Crystal record: W2SiGe3 (Amm2)

W2SiGe3 was derived from WSi2 (I4/mmm) by replacing 75% of the Si by Ge in an ordered pattern.

Method
We optimised the atoms and lattice with plane-wave PBE in GPAW, keeping the symmetry. For comparison we relaxed it with the machine-learned potential PET-MAD-S 1.6.

Computing times, on virtual CPUs of a shared server
Method | k-points | One run
PBE (GPAW) | 9×9×8 | 3 min on 2 CPUs
PET-MAD-S 1.6 | n/a | under 1 s on 1 CPU
One run is the wall time to compute the 6-atom cell from scratch, at fixed geometry with those k-points, plus any analysis of its bands, orbitals and charges, which differs between methods.

The density of states is a broadened average over interpolated bands, and can be 20% or more from the value at the Fermi level itself.

Structure
The crystal is orthorhombic (Amm2). Its primitive cell in POSCAR format:
W2SiGe3
1.0
-1.6579 -1.6579 4.0917
1.6579 1.6579 4.0917
-3.3146 3.3146 0
Ge Si W
3 1 2
Direct
0.3363 0.3363 0
0.8354 0.8354 0.5
0.1642 0.1642 0.5
0.6603 0.6603 0
0.9993 0.9993 0
0.5045 0.5045 0.5

Properties
Property | Method and value
Formation energy (eV/atom) | PBE gives −0.015, PET-MAD-S 1.6 gives 0.040
Volume per atom (Å³) | PBE gives 14.99, PET-MAD-S 1.6 gives 14.59
Bulk modulus (GPa) | PET-MAD-S 1.6 gives 182
Density of states at E_F (states/eV per atom) | PBE gives 0.24

It has no band gap in PBE, and the states at the Fermi level are mainly W d.

Stability
At 0 K, PET-MAD-S 1.6 finds no imaginary vibration in a supercell of 48 atoms.